Relaxed structures: Sr2ZrPdO6

The Zr and Pd atoms of Sr2ZrPdO6 were arranged in different patterns on the sites that they share. All patterns used one cell of 20 atoms with 4 of these sites, and the atoms and the lattice relaxed.

Sr2ZrPdO6 (P4/mmm), P4/mmm order with 67% unlike pairs, relaxed in r2SCAN (VASP):
{"group": "P4/mmm", "cell": {"a": 5.674, "c": 4.11}, "sites": [["O", "1b", 0, 0, 0.5], ["O", "1d", 0.5, 0.5, 0.5], ["O", "4j", 0.255, 0.255, 0], ["Pd", "1c", 0.5, 0.5, 0], ["Sr", "2e", 0, 0.5, 0.5], ["Zr", "1a", 0, 0, 0]]}

Sr2ZrPdO6 (P4/mmm), P4/mmm order with 67% unlike pairs, relaxed in PBEsol (Quantum ESPRESSO):
{"group": "P4/mmm", "cell": {"a": 5.648, "c": 4.099}, "sites": [["O", "1b", 0, 0, 0.5], ["O", "1d", 0.5, 0.5, 0.5], ["O", "4j", 0.2546, 0.2546, 0], ["Pd", "1c", 0.5, 0.5, 0], ["Sr", "2e", 0, 0.5, 0.5], ["Zr", "1a", 0, 0, 0]]}

Sr2ZrPdO6 (P4/mmm), P4/mmm order with 33% unlike pairs, relaxed in r2SCAN (VASP):
{"group": "P4/mmm", "cell": {"a": 4.089, "c": 8.022}, "sites": [["O", "2e", 0, 0.5, 0.5], ["O", "2f", 0, 0.5, 0], ["O", "2g", 0, 0, 0.2571], ["Pd", "1b", 0, 0, 0.5], ["Sr", "2h", 0.5, 0.5, 0.2667], ["Zr", "1a", 0, 0, 0]]}

Sr2ZrPdO6 (P4/mmm), P4/mmm order with 33% unlike pairs, relaxed in PBEsol (Quantum ESPRESSO):
{"group": "P4/mmm", "cell": {"a": 4.077, "c": 7.98}, "sites": [["O", "2e", 0, 0.5, 0.5], ["O", "2f", 0, 0.5, 0], ["O", "2g", 0, 0, 0.2564], ["Pd", "1b", 0, 0, 0.5], ["Sr", "2h", 0.5, 0.5, 0.2663], ["Zr", "1a", 0, 0, 0]]}
